Relaxed structures: Fe3Ge

In Fe3Ge, every Fe atom was replaced by Cr, Mo, Ru or Os. Each began in the structure of Fe3Ge, and the atoms and the lattice relaxed within its symmetry.

Fe3Ge (P63/mmc), spin-polarized, relaxed in r2SCAN (our DFT code):
{"group": "P6_3/mmc", "cell": {"a": 5.175, "c": 4.23}, "sites": [["Fe", "6h", 0.1608, 0.3215, 0.25], ["Ge", "2d", "1/3", "2/3", 0.75]]}

Fe3Ge (P63/mmc), spin-polarized, relaxed in LDA (our DFT code):
{"group": "P6_3/mmc", "cell": {"a": 4.953, "c": 4.066}, "sites": [["Fe", "6h", 0.1642, 0.3284, 0.25], ["Ge", "2d", "1/3", "2/3", 0.75]]}

Fe3Ge (P63/mmc), spin-polarized, relaxed in HSE06 (our DFT code):
{"group": "P6_3/mmc", "cell": {"a": 5.221, "c": 4.456}, "sites": [["Fe", "6h", 0.1614, 0.3229, 0.25], ["Ge", "2d", "1/3", "2/3", 0.75]]}

Cr3Ge (P63/mmc), relaxed in r2SCAN (our DFT code):
{"group": "P6_3/mmc", "cell": {"a": 5.138, "c": 4.217}, "sites": [["Cr", "6h", 0.1571, 0.3143, 0.25], ["Ge", "2d", "1/3", "2/3", 0.75]]}

Cr3Ge (P63/mmc), relaxed in PBEsol (VASP):
{"group": "P6_3/mmc", "cell": {"a": 5.097, "c": 4.206}, "sites": [["Cr", "6h", 0.1586, 0.3171, 0.25], ["Ge", "2d", "1/3", "2/3", 0.75]]}

Cr3Ge (P63/mmc), relaxed in LDA (our DFT code):
{"group": "P6_3/mmc", "cell": {"a": 5.048, "c": 4.174}, "sites": [["Cr", "6h", 0.1588, 0.3175, 0.25], ["Ge", "2d", "1/3", "2/3", 0.75]]}

Cr3Ge (P63/mmc), relaxed in HSE06 (our DFT code):
{"group": "P6_3/mmc", "cell": {"a": 5.145, "c": 4.189}, "sites": [["Cr", "6h", 0.153, 0.3061, 0.25], ["Ge", "2d", "1/3", "2/3", 0.75]]}

Mo3Ge (P63/mmc), relaxed in r2SCAN (our DFT code):
{"group": "P6_3/mmc", "cell": {"a": 5.499, "c": 4.656}, "sites": [["Ge", "2d", "1/3", "2/3", 0.75], ["Mo", "6h", 0.1635, 0.3269, 0.25]]}

Mo3Ge (P63/mmc), relaxed in PBEsol (VASP):
{"group": "P6_3/mmc", "cell": {"a": 5.454, "c": 4.648}, "sites": [["Ge", "2d", "1/3", "2/3", 0.75], ["Mo", "6h", 0.1645, 0.3289, 0.25]]}

Mo3Ge (P63/mmc), relaxed in LDA (our DFT code):
{"group": "P6_3/mmc", "cell": {"a": 5.41, "c": 4.626}, "sites": [["Ge", "2d", "1/3", "2/3", 0.75], ["Mo", "6h", 0.1648, 0.3297, 0.25]]}

Mo3Ge (P63/mmc), relaxed in HSE06 (our DFT code):
{"group": "P6_3/mmc", "cell": {"a": 5.495, "c": 4.611}, "sites": [["Ge", "2d", "1/3", "2/3", 0.75], ["Mo", "6h", 0.162, 0.324, 0.25]]}

Os3Ge (P63/mmc), unstable to distortion according to a learned potential, relaxed in r2SCAN (our DFT code):
{"group": "P6_3/mmc", "cell": {"a": 5.555, "c": 4.25}, "sites": [["Ge", "2d", "1/3", "2/3", 0.75], ["Os", "6h", 0.1696, 0.3393, 0.25]]}

Os3Ge (P63/mmc), unstable to distortion according to a learned potential, relaxed in PBEsol (VASP):
{"group": "P6_3/mmc", "cell": {"a": 5.543, "c": 4.244}, "sites": [["Ge", "2d", "1/3", "2/3", 0.75], ["Os", "6h", 0.1694, 0.3387, 0.25]]}

Os3Ge (P63/mmc), unstable to distortion according to a learned potential, relaxed in LDA (our DFT code):
{"group": "P6_3/mmc", "cell": {"a": 5.513, "c": 4.214}, "sites": [["Ge", "2d", "1/3", "2/3", 0.75], ["Os", "6h", 0.1694, 0.3389, 0.25]]}

Os3Ge (P63/mmc), unstable to distortion according to a learned potential, relaxed in HSE06 (our DFT code):
{"group": "P6_3/mmc", "cell": {"a": 5.537, "c": 4.224}, "sites": [["Ge", "2d", "1/3", "2/3", 0.75], ["Os", "6h", 0.1702, 0.3404, 0.25]]}

Ru3Ge (P63/mmc), held on the lattice of Fe3Ge, relaxed in r2SCAN (our DFT code):
{"group": "P6_3/mmc", "cell": {"a": 5.175, "c": 4.23}, "sites": [["Ge", "2d", "1/3", "2/3", 0.75], ["Ru", "6h", 0.1687, 0.3374, 0.25]]}

Ru3Ge (P63/mmc), held on the lattice of Fe3Ge, relaxed in PBEsol (VASP):
{"group": "P6_3/mmc", "cell": {"a": 5.058, "c": 4.141}, "sites": [["Ge", "2d", "1/3", "2/3", 0.75], ["Ru", "6h", 0.1684, 0.3368, 0.25]]}

Ru3Ge (P63/mmc), held on the lattice of Fe3Ge, relaxed in LDA (our DFT code):
{"group": "P6_3/mmc", "cell": {"a": 4.952, "c": 4.067}, "sites": [["Ge", "2d", "1/3", "2/3", 0.75], ["Ru", "6h", 0.1684, 0.3369, 0.25]]}

Ru3Ge (P63/mmc), held on the lattice of Fe3Ge, relaxed in HSE06 (our DFT code):
{"group": "P6_3/mmc", "cell": {"a": 5.221, "c": 4.456}, "sites": [["Ge", "2d", "1/3", "2/3", 0.75], ["Ru", "6h", 0.1689, 0.3378, 0.25]]}
